Relaxed structures: Ga2Al3BAs6

In Ga2Al3BAs6, one Al atom in 18 (site 3 of 3) was replaced by Zn or Cd. All runs used one cell of 72 atoms, in which the atoms and the lattice relaxed.

Ga2Al3BAs6 (Cm), relaxed in PBEsol:
{"group": "Cm", "cell": {"a": 20.281, "b": 3.892, "c": 6.796, "beta": 109.13}, "sites": [["Al", "2a", 0.1644, 0.5, 0.3253], ["Al", "2a", 0.3364, 0, 0.6745], ["Al", "2a", 0.4998, 0, 0.4989], ["As", "2a", 0.1112, 0, 0.1156], ["As", "2a", 0.1256, 0.5, 0.6247], ["As", "2a", 0.2886, 0, 0.9575], ["As", "2a", 0.2937, 0.5, 0.4544], ["As", "2a", 0.4636, 0.5, 0.2646], ["As", "2a", 0.4659, 0, 0.8276], ["B", "2a", 0.0014, 0, 0.0066], ["Ga", "2a", 0.1624, 0, 0.8389], ["Ga", "2a", 0.3369, 0.5, 0.1613]]}

Ga2Al3BAs6 (Cm), relaxed in r2SCAN+D4:
{"group": "Cm", "cell": {"a": 20.243, "b": 3.89, "c": 6.78, "beta": 109.16}, "sites": [["Al", "2a", 0, 0.5, 0.4988], ["Al", "2a", 0.1643, 0.5, 0.3257], ["Al", "2a", 0.3362, 0, 0.6737], ["As", "2a", 0.1119, 0, 0.1161], ["As", "2a", 0.1256, 0.5, 0.6247], ["As", "2a", 0.289, 0, 0.9575], ["As", "2a", 0.2934, 0.5, 0.4549], ["As", "2a", 0.4634, 0.5, 0.2664], ["As", "2a", 0.4654, 0, 0.825], ["B", "2a", 0.0015, 0, 0.0071], ["Ga", "2a", 0.1628, 0, 0.8383], ["Ga", "2a", 0.3366, 0.5, 0.1618]]}

Zn substituting for Al (site 3 of 3) in Ga2Al3BAs6 (Cm), 1 in 18, relaxed in r2SCAN:
72
Lattice="0 11.6704 0 -7.9127 5.8352 -6.371 -4.5959 0 12.834" pbc="T T T"
As -7.944 5.859 -4.211
As -7.944 9.702 -4.211
As -7.947 13.615 -4.2
Ga -5.719 5.83 -3.261
Ga -5.719 9.73 -3.261
Ga -5.703 13.615 -3.249
Zn -9.054 7.78 -3.113
As -5.693 5.841 -0.828
As -5.693 9.719 -0.828
As -5.688 13.615 -0.824
As -2.035 3.888 -0.68
As -2.038 7.78 -0.684
As -2.035 11.672 -0.68
As -9.275 7.78 -0.63
As -9.262 11.66 -0.638
As -9.262 15.571 -0.638
Al -3.355 1.945 0.02
B -0.041 3.899 0.041
Al -3.356 5.833 -0.005
Al -6.899 7.78 0.035
B -0.042 7.78 0.028
Al -3.356 9.727 -0.005
Al -6.871 11.667 0.034
B -0.041 11.661 0.041
Al -6.871 15.564 0.034
As -10.247 5.834 2.23
As -10.247 9.726 2.23
As -10.24 13.615 2.212
As -3.386 1.945 2.413
As -3.421 5.828 2.406
As -3.421 9.733 2.406
As -6.775 3.895 2.456
As -6.766 7.78 2.459
As -6.775 11.666 2.456
Ga -8 5.839 3.169
Al -1.147 5.808 3.199
Ga -8 9.721 3.169
Al -1.147 9.753 3.199
Al -11.357 11.676 3.249
Ga -7.995 13.615 3.161
Al -11.357 15.555 3.249
Ga -4.5 3.863 3.296
Al -11.356 7.78 3.258
Ga -4.5 7.78 3.307
Ga -4.5 11.697 3.296
As -7.983 5.835 5.598
As -7.983 9.725 5.598
As -7.982 13.615 5.591
As -4.328 3.886 5.729
As -4.329 7.78 5.732
As -4.328 11.674 5.729
As -11.56 7.78 5.783
As -11.559 11.68 5.777
As -11.559 15.551 5.777
Al -5.646 1.945 6.414
Al -5.643 5.83 6.414
B -2.332 7.78 6.438
Al -5.643 9.731 6.414
B -2.335 0.032 6.457
B -2.335 3.858 6.457
Al -9.17 7.78 6.461
Al -9.169 11.673 6.457
Al -9.169 15.558 6.457
As -5.713 1.945 8.823
As -5.717 5.835 8.823
As -5.717 9.725 8.823
As -9.064 3.888 8.877
As -9.073 7.78 8.88
As -9.064 11.672 8.877
Ga -6.797 3.888 9.728
Ga -6.804 7.78 9.722
Ga -6.797 11.673 9.728

Zn substituting for Al (site 3 of 3) in Ga2Al3BAs6 (Cm), 1 in 18, relaxed in PBEsol:
72
Lattice="0 11.626 0 -7.902 5.813 -6.3605 -4.5918 0 12.8156" pbc="T T T"
As -7.94 5.848 -4.211
As -7.94 9.654 -4.211
As -7.938 13.564 -4.205
Ga -5.719 5.807 -3.264
Ga -5.719 9.695 -3.264
Ga -5.702 13.564 -3.254
Al -9.039 11.597 -3.162
Al -9.039 15.531 -3.162
Zn -9.032 7.751 -3.1
As -5.69 5.82 -0.836
As -5.69 9.681 -0.836
As -5.687 13.564 -0.832
As -2.021 3.872 -0.671
As -2.023 7.751 -0.676
As -2.021 11.629 -0.671
As -9.276 7.751 -0.627
As -9.265 11.615 -0.626
As -9.265 15.512 -0.626
Al -3.358 1.938 0.016
B -0.037 3.883 0.041
Al -3.356 5.811 -0.01
Al -6.898 7.751 0.037
B -0.038 7.751 0.028
Al -3.356 9.691 -0.01
Al -6.869 11.622 0.037
B -0.037 11.619 0.041
Al -6.869 15.505 0.037
As -10.234 5.812 2.212
As -10.234 9.69 2.212
As -10.227 13.564 2.196
As -3.367 1.938 2.411
As -3.414 5.805 2.401
As -3.414 9.696 2.401
As -6.758 3.88 2.458
As -6.748 7.751 2.458
As -6.758 11.621 2.458
Ga -7.991 13.564 3.148
Ga -7.995 5.818 3.156
Ga -7.995 9.684 3.156
Ga -4.489 3.847 3.299
Al -11.337 7.751 3.262
Ga -4.488 7.751 3.312
Al -11.339 11.631 3.254
Ga -4.489 11.655 3.299
Al -11.339 15.497 3.254
As -7.979 5.813 5.581
As -7.979 9.688 5.581
As -7.978 13.564 5.574
As -4.31 3.872 5.726
As -4.312 7.751 5.731
As -4.31 11.63 5.726
As -11.562 7.751 5.79
As -11.561 11.633 5.785
As -11.561 15.494 5.785
B -2.328 0.028 6.443
Al -5.644 1.938 6.398
B -2.328 3.848 6.443
Al -5.642 5.807 6.398
B -2.326 7.751 6.427
Al -5.642 9.694 6.398
Al -9.167 7.751 6.458
Al -9.166 11.629 6.452
Al -9.166 15.499 6.452
As -5.706 1.938 8.808
As -5.71 5.813 8.808
As -5.71 9.688 8.808
As -9.046 3.874 8.87
As -9.057 7.751 8.875
As -9.046 11.627 8.87
Ga -6.785 3.873 9.725
Ga -6.793 7.751 9.718
Ga -6.785 11.628 9.725

Cd substituting for Al (site 3 of 3) in Ga2Al3BAs6 (Cm), 1 in 18, relaxed in r2SCAN:
72
Lattice="0 11.6852 0 -7.9153 5.8426 -6.3834 -4.6162 0 12.8825" pbc="T T T"
As -7.887 5.771 -4.278
As -7.887 9.809 -4.278
As -7.954 13.633 -4.216
Ga -5.69 5.825 -3.269
Ga -5.69 9.755 -3.269
Ga -5.71 13.633 -3.26
Cd -9.032 7.79 -3.061
As -5.709 5.85 -0.83
As -5.709 9.73 -0.83
As -5.701 13.633 -0.836
As -2.035 3.899 -0.687
As -2.047 7.79 -0.689
As -2.035 11.681 -0.687
As -9.274 11.67 -0.625
As -9.274 15.595 -0.625
As -9.301 7.79 -0.476
Al -3.359 1.948 0.001
B -0.029 3.934 0.006
Al -3.364 5.841 -0.003
B -0.048 7.79 0.021
Al -3.364 9.739 -0.003
B -0.029 11.647 0.006
Al -6.878 11.684 0.042
Al -6.878 15.581 0.042
Al -6.898 7.79 0.073
As -10.248 13.633 2.22
As -10.277 5.829 2.277
As -10.277 9.751 2.277
As -3.508 1.948 2.382
As -3.434 5.834 2.414
As -3.434 9.746 2.414
As -6.802 3.909 2.47
As -6.772 7.79 2.494
As -6.802 11.671 2.47
Al -1.161 5.825 3.213
Ga -8.02 5.85 3.196
Ga -8.02 9.73 3.196
Al -1.161 9.755 3.213
Ga -8.004 13.633 3.179
Ga -4.529 3.884 3.321
Al -11.374 7.79 3.288
Ga -4.501 7.79 3.333
Ga -4.529 11.696 3.321
As -7.999 5.842 5.627
As -7.999 9.739 5.627
As -7.996 13.633 5.613
As -4.344 3.891 5.76
As -11.576 7.79 5.806
As -4.338 7.79 5.759
As -11.574 11.716 5.79
As -4.344 11.69 5.76
As -11.574 15.55 5.79
Al -5.662 1.948 6.445
Al -5.656 5.839 6.445
Al -5.656 9.741 6.445
B -2.362 0.029 6.526
B -2.362 3.866 6.526
Al -9.186 7.79 6.489
B -2.34 7.79 6.461
Al -9.183 11.691 6.486
Al -9.183 15.574 6.486
As -5.723 1.948 8.857
As -9.069 3.88 8.91
As -5.738 5.846 8.857
As -9.094 7.79 8.912
As -5.738 9.734 8.857
As -9.069 11.701 8.91
Al -3.463 5.868 9.653
Al -3.463 9.713 9.653
Ga -6.804 3.89 9.766
Ga -6.825 7.79 9.761
Ga -6.804 11.69 9.766

Cd substituting for Al (site 3 of 3) in Ga2Al3BAs6 (Cm), 1 in 18, relaxed in PBEsol:
72
Lattice="0 11.6383 0 -7.9039 5.8191 -6.372 -4.6131 0 12.8638" pbc="T T T"
As -7.881 5.761 -4.276
As -7.881 9.756 -4.276
As -7.946 13.578 -4.219
Ga -5.689 5.8 -3.271
Ga -5.689 9.717 -3.271
Ga -5.71 13.578 -3.263
Cd -9.017 7.759 -3.048
As -5.705 5.827 -0.838
As -5.705 9.691 -0.838
As -5.699 13.578 -0.843
As -2.021 3.882 -0.678
As -2.033 7.759 -0.68
As -2.021 11.635 -0.678
As -9.276 11.623 -0.61
As -9.276 15.533 -0.61
As -9.301 7.759 -0.473
Al -3.361 1.94 -0.005
B -0.025 3.913 0.004
Al -3.364 5.817 -0.008
B -0.045 7.759 0.022
Al -3.364 9.7 -0.008
Al -6.875 11.637 0.046
B -0.025 11.605 0.004
Al -6.875 15.519 0.046
Al -6.895 7.759 0.073
As -10.234 13.578 2.204
As -10.265 5.805 2.261
As -10.265 9.713 2.261
As -3.489 1.94 2.381
As -3.428 5.81 2.409
As -3.428 9.708 2.409
As -6.784 3.894 2.472
As -6.754 7.759 2.493
As -6.784 11.624 2.472
Ga -8.016 5.828 3.183
Al -1.154 5.798 3.215
Ga -8.016 9.689 3.183
Al -1.154 9.72 3.215
Ga -7.999 13.578 3.167
Ga -4.518 3.867 3.326
Al -11.354 7.759 3.291
Ga -4.489 7.759 3.338
Al -11.361 11.665 3.275
Ga -4.518 11.65 3.326
Al -11.361 15.491 3.275
As -7.996 5.819 5.61
As -7.996 9.699 5.61
As -7.993 13.578 5.596
As -4.326 3.876 5.757
As -11.578 7.759 5.813
As -4.321 7.759 5.758
As -4.326 11.642 5.757
As -11.577 11.667 5.798
As -11.577 15.489 5.798
Al -5.66 1.94 6.429
Al -5.656 5.816 6.43
B -2.333 7.759 6.45
Al -5.656 9.702 6.43
B -2.355 0.022 6.512
B -2.355 3.857 6.512
Al -9.183 7.759 6.485
Al -9.181 11.644 6.481
Al -9.181 15.512 6.481
As -5.716 1.94 8.842
As -5.732 5.822 8.842
As -5.732 9.695 8.842
As -9.051 3.863 8.903
As -9.077 7.759 8.906
As -9.051 11.654 8.903
Ga -6.792 3.874 9.763
Ga -6.814 7.759 9.757
Ga -6.792 11.644 9.763

Cd substituting for Al (site 3 of 3) in Ga2Al3BAs6 (Cm), 1 in 18, relaxed in r2SCAN+D4:
72
Lattice="0 11.6393 0 -7.8879 5.8197 -6.3604 -4.6013 0 12.8375" pbc="T T T"
As -7.86 5.749 -4.263
As -7.86 9.77 -4.263
As -7.928 13.579 -4.199
Ga -5.672 5.802 -3.258
Ga -5.672 9.717 -3.258
Ga -5.692 13.579 -3.249
Cd -8.998 7.76 -3.047
As -5.69 5.827 -0.828
As -5.69 9.692 -0.828
As -5.681 13.579 -0.833
As -2.028 3.884 -0.684
As -2.04 7.76 -0.686
As -2.028 11.635 -0.684
As -9.243 11.625 -0.622
As -9.243 15.534 -0.622
As -9.27 7.76 -0.472
Al -3.349 1.94 0
B -0.028 3.917 0.004
Al -3.355 5.818 -0.005
B -0.047 7.76 0.021
Al -3.355 9.701 -0.005
Al -6.855 11.638 0.042
B -0.028 11.602 0.004
Al -6.855 15.52 0.042
Al -6.875 7.76 0.073
As -10.213 13.579 2.212
As -10.243 5.806 2.27
As -10.243 9.713 2.27
As -3.494 1.94 2.374
As -3.422 5.811 2.405
As -3.422 9.708 2.405
As -6.777 3.894 2.462
As -6.747 7.76 2.486
As -6.777 11.625 2.462
Ga -7.994 5.828 3.184
Al -1.156 5.801 3.204
Ga -7.994 9.691 3.184
Al -1.156 9.718 3.204
Ga -7.978 13.579 3.167
Ga -4.512 3.869 3.312
Al -11.334 7.76 3.279
Ga -4.485 7.76 3.323
Ga -4.512 11.65 3.312
As -7.973 5.819 5.607
As -7.973 9.7 5.607
As -7.97 13.579 5.593
As -4.33 3.876 5.741
As -4.323 7.76 5.74
As -4.33 11.643 5.741
As -11.537 7.76 5.787
As -11.536 11.67 5.77
As -11.536 15.489 5.77
Al -5.645 1.94 6.421
Al -5.639 5.816 6.421
B -2.33 7.76 6.437
Al -5.639 9.703 6.421
B -2.353 0.028 6.503
B -2.353 3.852 6.503
Al -9.156 7.76 6.467
Al -9.153 11.645 6.464
Al -9.153 15.513 6.464
As -5.703 1.94 8.825
As -5.718 5.823 8.825
As -5.718 9.696 8.825
As -9.037 3.864 8.879
As -9.062 7.76 8.882
As -9.037 11.655 8.879
Al -3.451 5.845 9.621
Al -3.451 9.674 9.621
Ga -6.78 3.875 9.733
Ga -6.802 7.76 9.729
Ga -6.78 11.644 9.733
